Crystal record: Y3Ge2Si2 (C2/m)

The starting structure is a calculated one from the Alexandria database (agm005555030).

Structure relaxed by r2SCAN in our DFT code. Relaxed separately: PBEsol (our DFT code) and the machine-learned potential PET-OMat-S.

Computing times, on virtual CPUs of a shared AMD EPYC server
Method | k-points | One run
r2SCAN (our DFT code) | 10×10×6 | 2.1 min on 1 CPU
r2SCAN (VASP) | 10×10×6 | not given
PBEsol (our DFT code) | 10×10×6 | 77 s on 1 CPU
r2SCAN+SOC (our DFT code) | 10×10×6 | 2.3 min on 2 CPUs
HSE06 (our DFT code) | 10×10×6 | 1.9 min on 12 CPUs
HSEsol (our DFT code) | 10×10×6 | 1.9 min on 12 CPUs
PET-OMat-S | n/a | under 1 s on 1 CPU
One run is the wall time to compute the 7-atom cell from scratch, at fixed geometry with those k-points, plus any analysis of its bands, orbitals and charges, which differs between methods.

The density of states is a broadened average over interpolated bands, and can be 20% or more from the value at the Fermi level itself.

Property | Method and value
Formation energy (eV/atom) | r2SCAN gives −0.831, PBEsol gives −0.845, PET-OMat-S gives −0.760
Volume per atom (Å³) | r2SCAN gives 21.24, PBEsol gives 20.57, PET-OMat-S gives 21.32
Bulk modulus (GPa) | PBEsol gives 90, PET-OMat-S gives 79
Density of states at E_F (states/eV per atom) | r2SCAN gives 0.42, PBEsol gives 0.43
Shear modulus (GPa) | PBEsol gives 55, PET-OMat-S gives 42
Debye temperature from elasticity (K) | PBEsol gives 386, PET-OMat-S gives 339

It has no band gap in r2SCAN, and the states at the Fermi level are mainly Y d. It has none in HSE06 or HSEsol either.

At 0 K, PBEsol finds no imaginary vibration at the zone centre.

The crystal is monoclinic (C2/m). Its primitive cell in JSON:
{"lattice_angstrom": [[5.3199, -2.0756, -0.0306], [5.3199, 2.0756, -0.0306], [-3.1489, 0.0, 6.7497]], "species": ["Si", "Si", "Ge", "Ge", "Y", "Y", "Y"], "fractional": [[0.3038, 0.3038, 0.073], [0.6962, 0.6962, 0.927], [0.4628, 0.4628, 0.6623], [0.5372, 0.5372, 0.3377], [0.0, 0.0, 0.0], [0.1816, 0.1816, 0.6402], [0.8184, 0.8184, 0.3598]]}